Monoclinic Ba2MgIn3 from first principles

The starting structure is a calculated one from the Alexandria database (agm005639398).

The geometry is from r2SCAN (our DFT code, 500 eV cutoff) under symmetry constraints. Values from PBEsol (our DFT code) follow a separate relaxation.

Computing times, on virtual CPUs of a shared AMD EPYC server
Method | k-points | One run
r2SCAN (our DFT code) | 9×9×6 | 2.4 min on 2 CPUs
PBEsol (our DFT code) | 9×9×6 | 2.6 min on 1 CPU
MS-PBEl (VASP) | 9×9×6 | not given
r2SCAN+SOC (our DFT code) | 9×9×6 | 2.8 min on 4 CPUs
HSE06 (our DFT code) | 7×7×5 | 2.3 min on 6 CPUs
HISS+SOC (our DFT code) | 7×7×5 | 6.5 min on 16 CPUs
One run is the wall time to compute the 6-atom cell from scratch, at fixed geometry with those k-points, plus any analysis of its bands, orbitals and charges, which differs between methods.

The plasma energy is the unscreened one, from the bands' slopes on the Fermi surface, which was sampled on a fine grid of its own, and not on the k-mesh. It is not the plasmon's energy, which is shifted by transitions between bands. Among metals that have been measured, Drude fits to optical data mostly come within 10% of such values for simple and noble metals. They are up to about 40% lower for transition metals and their compounds, and lower still for strongly correlated ones. The mean over directions is a root mean square. The resistivity is only the part that phonons cause in a perfect, ordered crystal, by the Boltzmann equation with harmonic phonons and no thermal expansion. In tests, half of 74 compounds measured 1.1 to 2 times r2SCAN's value, or 1.2 to 2.1 times PBEsol's, in part from their defects. A quarter measured more, carbides often several times as much, and a few about a third less than was computed. The mean over directions is the inverse of the mean conductivity, and is near a polycrystal's value.

The crystal is monoclinic (Cm). Its primitive cell in JSON:
{"lattice_angstrom": [[6.1464, -2.6166, -0.0118], [6.1464, 2.6166, -0.0118], [-6.0254, 0.0, 6.1808]], "species": ["Mg", "In", "In", "In", "Ba", "Ba"], "fractional": [[0.6186, 0.6186, 0.7934], [0.6106, 0.6106, 0.4226], [0.2914, 0.2914, 0.6068], [0.2884, 0.2884, 0.9773], [0.0004, 0.0004, 0.0006], [0.9033, 0.9033, 0.4009]]}

At 0 K, r2SCAN finds no imaginary vibration in a supercell of 48 atoms.

Property | r2SCAN | PBEsol
Formation energy (eV/atom) | −0.542 | −0.453
Volume per atom (Å³) | 33.07 | 31.59
Resistivity from phonons at 300 K (mean over directions), in μΩ cm | 66.7 | 73.8
Drude plasma energy (mean over directions), in eV | 2.61 | 2.61

It has no band gap in r2SCAN. It has none in HSE06 or HISS+SOC either.